Relaxed structures: Nb6Mo5Ge

One point defect at a time was put into Nb6Mo5Ge: Nb vacancy (next to 1 Ge, 7 Mo and 6 Nb); Ge-on-Mo antisite (site 2 of 3). The perfect cell has 24 atoms. Its lattice was held, and the atoms relaxed.

Nb6Mo5Ge (C2/m), relaxed in r2SCAN:
{"group": "C2/m", "cell": {"a": 7.903, "b": 13.636, "c": 4.538, "beta": 125.05}, "sites": [["Ge", "2b", 0, 0.5, 0], ["Mo", "2c", 0, 0, 0.5], ["Mo", "4g", 0, 0.1686, 0], ["Mo", "4h", 0, 0.3392, 0.5], ["Nb", "4i", 0.2411, 0, 0.2409], ["Nb", "8j", 0.2475, 0.1685, 0.7474]]}

Nb6Mo5Ge (C2/m), relaxed in PBEsol:
{"group": "C2/m", "cell": {"a": 7.845, "b": 13.518, "c": 4.503, "beta": 125.04}, "sites": [["Ge", "2b", 0, 0.5, 0], ["Mo", "2c", 0, 0, 0.5], ["Mo", "4g", 0, 0.1686, 0], ["Mo", "4h", 0, 0.3387, 0.5], ["Nb", "4i", 0.241, 0, 0.2406], ["Nb", "8j", 0.2473, 0.1685, 0.7472]]}

A neutral Nb vacancy (next to 1 Ge, 7 Mo and 6 Nb) in Nb6Mo5Ge (C2/m), 24-atom cell, relaxed in r2SCAN:
23
Lattice="-2.2692 -3.2348 -6.8179 2.2692 3.2348 -6.8179 4.5385 -6.4697 0" pbc="T T T"
Mo 4.539 -6.467 -11.334
Nb 2.254 -4.857 -11.329
Nb 2.272 -1.609 -11.35
Nb 4.538 -4.846 -9.121
Mo 2.266 -3.251 -9.109
Nb 0.007 -1.656 -9.117
Mo 2.242 -6.476 -9.031
Mo 2.285 -0.006 -9.019
Nb 2.265 -8.134 -6.831
Nb 2.273 -4.794 -6.826
Mo 0.012 -3.271 -6.82
Mo 4.534 -3.243 -6.815
Nb 2.273 -1.67 -6.815
Ge 0.006 0.005 -6.798
Nb 2.27 1.689 -6.818
Mo 2.274 -6.472 -4.618
Mo 2.257 0 -4.616
Nb 4.532 -4.826 -4.509
Mo 2.268 -3.228 -4.481
Nb 0.017 -1.642 -4.497
Nb 2.26 -4.868 -2.291
Mo 0.014 -0.015 -2.281
Ge 2.267 -3.164 -0.094

A neutral Nb vacancy (next to 1 Ge, 7 Mo and 6 Nb) in Nb6Mo5Ge (C2/m), 24-atom cell, relaxed in PBEsol:
23
Lattice="-2.2517 -3.2116 -6.7588 2.2517 3.2116 -6.7588 4.5035 -6.4231 0" pbc="T T T"
Nb 2.253 -1.603 -11.254
Nb 2.237 -4.819 -11.238
Mo 0 0 -11.233
Mo 2.224 -6.428 -8.95
Nb 4.502 -4.813 -9.037
Mo 2.245 -3.23 -9.031
Nb 0.007 -1.648 -9.031
Mo 2.269 -0.01 -8.94
Nb 2.242 -8.071 -6.77
Nb 2.26 -4.757 -6.762
Mo 0.01 -3.249 -6.757
Mo 4.5 -3.22 -6.753
Nb 2.261 -1.655 -6.752
Nb 2.249 1.678 -6.758
Ge 0.005 -0.002 -6.736
Mo 2.258 -6.43 -4.571
Mo 2.237 -0.004 -4.564
Nb 4.499 -4.792 -4.467
Nb 0.019 -1.636 -4.456
Mo 2.252 -3.207 -4.442
Nb 2.243 -4.84 -2.273
Mo 0.014 -0.016 -2.259
Ge 2.25 -3.105 -0.141

A neutral Ge-on-Mo antisite (site 2 of 3) in Nb6Mo5Ge (C2/m), 24-atom cell, relaxed in r2SCAN:
24
Lattice="-2.2692 -3.2348 -6.8179 2.2692 3.2348 -6.8179 4.5385 -6.4697 0" pbc="T T T"
Nb 2.309 -4.843 -11.323
Nb 2.229 -1.627 -11.323
Mo 0 0 -11.322
Nb 4.543 -4.844 -9.098
Mo 2.269 -3.235 -9.119
Nb -0.004 -1.625 -9.098
Mo 2.236 -6.475 -9.048
Mo 2.303 0.005 -9.048
Nb 2.267 -4.802 -6.906
Nb 2.271 -1.667 -6.906
Nb 2.269 -8.149 -6.806
Mo 0.025 -3.226 -6.778
Mo 4.513 -3.244 -6.778
Ge 0 0 -6.776
Nb 2.269 1.679 -6.806
Mo 2.278 -6.423 -4.628
Ge 2.269 -3.235 -4.585
Mo 2.26 -0.046 -4.628
Nb 4.582 -4.854 -4.487
Nb -0.044 -1.616 -4.487
Nb 2.265 -4.915 -2.295
Nb 2.273 -1.554 -2.295
Mo 0 0 -2.257
Ge 2.269 -3.235 -0.014

A neutral Ge-on-Mo antisite (site 2 of 3) in Nb6Mo5Ge (C2/m), 24-atom cell, relaxed in PBEsol:
24
Lattice="-2.2517 -3.2116 -6.7588 2.2517 3.2116 -6.7588 4.5035 -6.4231 0" pbc="T T T"
Nb 2.29 -4.809 -11.229
Nb 2.213 -1.614 -11.229
Mo 0 0 -11.224
Mo 2.22 -6.43 -8.973
Nb 4.507 -4.808 -9.016
Mo 2.252 -3.212 -9.04
Nb -0.003 -1.615 -9.016
Mo 2.283 0.007 -8.973
Nb 2.248 -4.769 -6.844
Nb 2.256 -1.654 -6.844
Nb 2.251 -8.089 -6.747
Mo 0.023 -3.2 -6.719
Mo 4.48 -3.223 -6.719
Ge 0 0 -6.716
Nb 2.252 1.666 -6.747
Mo 2.259 -6.379 -4.585
Mo 2.244 -0.044 -4.585
Ge 2.252 -3.212 -4.545
Nb 4.545 -4.819 -4.449
Nb -0.042 -1.604 -4.449
Nb 2.249 -4.879 -2.277
Nb 2.255 -1.544 -2.277
Mo 0 0 -2.238
Ge 2.252 -3.212 -0.015
